Relaxed structures: AuTe2I

Biaxial strain was applied to AuTe2I in the (001) plane. Positive strain is tensile. The atoms and the rest of the lattice relaxed, so that the only stress is the imposed one.

AuTe2I (Pmma), unstable to distortion according to a learned potential, relaxed in SCAN (VASP):
{"group": "Pmma", "cell": {"a": 12.933, "b": 4.048, "c": 4.766}, "sites": [["Au", "2c", 0, 0, 0.5], ["I", "2e", 0.25, 0, 0.2684], ["Te", "4j", 0.079, 0.5, 0.798]]}

AuTe2I (Pmma), -2.4% biaxial strain in the (001) plane, relaxed in r2SCAN (our DFT code):
{"group": "Pmma", "cell": {"a": 12.674, "b": 3.996, "c": 4.926}, "sites": [["Au", "2c", 0, 0, 0.5], ["I", "2e", 0.25, 0, 0.2741], ["Te", "4j", 0.0804, 0.5, 0.8047]]}

AuTe2I (Pmma), -2.4% biaxial strain in the (001) plane, relaxed in PBEsol (VASP):
{"group": "Pmma", "cell": {"a": 12.09, "b": 3.976, "c": 4.861}, "sites": [["Au", "2c", 0, 0, 0.5], ["I", "2e", 0.25, 0, 0.26], ["Te", "4j", 0.0854, 0.5, 0.8041]]}

AuTe2I (Pmma), -2.4% biaxial strain in the (001) plane, relaxed in PBE (CP2K):
{"group": "Pmma", "cell": {"a": 12.644, "b": 4.049, "c": 5.018}, "sites": [["Au", "2c", 0, 0, 0.5], ["I", "2e", 0.25, 0, 0.2659], ["Te", "4j", 0.082, 0.5, 0.8043]]}

AuTe2I (Pmma), -1.2% biaxial strain in the (001) plane, relaxed in r2SCAN (our DFT code):
{"group": "Pmma", "cell": {"a": 12.83, "b": 4.045, "c": 4.866}, "sites": [["Au", "2c", 0, 0, 0.5], ["I", "2e", 0.25, 0, 0.273], ["Te", "4j", 0.0797, 0.5, 0.8037]]}

AuTe2I (Pmma), -1.2% biaxial strain in the (001) plane, relaxed in PBEsol (VASP):
{"group": "Pmma", "cell": {"a": 12.239, "b": 4.025, "c": 4.796}, "sites": [["Au", "2c", 0, 0, 0.5], ["I", "2e", 0.25, 0, 0.2599], ["Te", "4j", 0.0846, 0.5, 0.803]]}

AuTe2I (Pmma), -1.2% biaxial strain in the (001) plane, relaxed in PBE (CP2K):
{"group": "Pmma", "cell": {"a": 12.8, "b": 4.099, "c": 4.957}, "sites": [["Au", "2c", 0, 0, 0.5], ["I", "2e", 0.25, 0, 0.2651], ["Te", "4j", 0.0813, 0.5, 0.8033]]}

AuTe2I (Pmma), +1.2% biaxial strain in the (001) plane, relaxed in r2SCAN (our DFT code):
{"group": "Pmma", "cell": {"a": 13.142, "b": 4.143, "c": 4.755}, "sites": [["Au", "2c", 0, 0, 0.5], ["I", "2e", 0.25, 0, 0.2697], ["Te", "4j", 0.0784, 0.5, 0.8019]]}

AuTe2I (Pmma), +1.2% biaxial strain in the (001) plane, relaxed in PBEsol (VASP):
{"group": "Pmma", "cell": {"a": 12.536, "b": 4.123, "c": 4.676}, "sites": [["Au", "2c", 0, 0, 0.5], ["I", "2e", 0.25, 0, 0.2583], ["Te", "4j", 0.0832, 0.5, 0.801]]}

AuTe2I (Pmma), +1.2% biaxial strain in the (001) plane, relaxed in PBE (CP2K):
{"group": "Pmma", "cell": {"a": 13.111, "b": 4.199, "c": 4.847}, "sites": [["Au", "2c", 0, 0, 0.5], ["I", "2e", 0.25, 0, 0.2625], ["Te", "4j", 0.08, 0.5, 0.8016]]}

AuTe2I (Pmma), +2.4% biaxial strain in the (001) plane, relaxed in r2SCAN (our DFT code):
{"group": "Pmma", "cell": {"a": 13.298, "b": 4.192, "c": 4.705}, "sites": [["Au", "2c", 0, 0, 0.5], ["I", "2e", 0.25, 0, 0.2676], ["Te", "4j", 0.0778, 0.5, 0.8011]]}

AuTe2I (Pmma), +2.4% biaxial strain in the (001) plane, relaxed in PBEsol (VASP):
{"group": "Pmma", "cell": {"a": 12.684, "b": 4.172, "c": 4.621}, "sites": [["Au", "2c", 0, 0, 0.5], ["I", "2e", 0.25, 0, 0.2568], ["Te", "4j", 0.0825, 0.5, 0.8001]]}

AuTe2I (Pmma), +2.4% biaxial strain in the (001) plane, relaxed in PBE (our DFT code):
{"group": "Pmma", "cell": {"a": 13.287, "b": 4.235, "c": 4.726}, "sites": [["Au", "2c", 0, 0, 0.5], ["I", "2e", 0.25, 0, 0.2547], ["Te", "4j", 0.0785, 0.5, 0.8007]]}

AuTe2I (Pmma), +2.4% biaxial strain in the (001) plane, relaxed in SCAN (VASP):
{"group": "Pmma", "cell": {"a": 13.244, "b": 4.145, "c": 4.665}, "sites": [["Au", "2c", 0, 0, 0.5], ["I", "2e", 0.25, 0, 0.2658], ["Te", "4j", 0.0777, 0.5, 0.7961]]}

AuTe2I (Pmma), +2.4% biaxial strain in the (001) plane, other dimensions held, relaxed in r2SCAN (our DFT code):
{"group": "Pmma", "cell": {"a": 13.298, "b": 4.192, "c": 4.809}, "sites": [["Au", "2c", 0, 0, 0.5], ["I", "2e", 0.25, 0, 0.2667], ["Te", "4j", 0.0763, 0.5, 0.7998]]}

AuTe2I (Pmma), +2.4% biaxial strain in the (001) plane, other dimensions held, relaxed in PBEsol (VASP):
{"group": "Pmma", "cell": {"a": 12.684, "b": 4.172, "c": 4.735}, "sites": [["Au", "2c", 0, 0, 0.5], ["I", "2e", 0.25, 0, 0.2539], ["Te", "4j", 0.0808, 0.5, 0.7985]]}

AuTe2I (Pmma), +2.4% biaxial strain in the (001) plane, other dimensions held, relaxed in PBE (CP2K):
{"group": "Pmma", "cell": {"a": 13.266, "b": 4.248, "c": 4.9}, "sites": [["Au", "2c", 0, 0, 0.5], ["I", "2e", 0.25, 0, 0.2588], ["Te", "4j", 0.0779, 0.5, 0.7996]]}
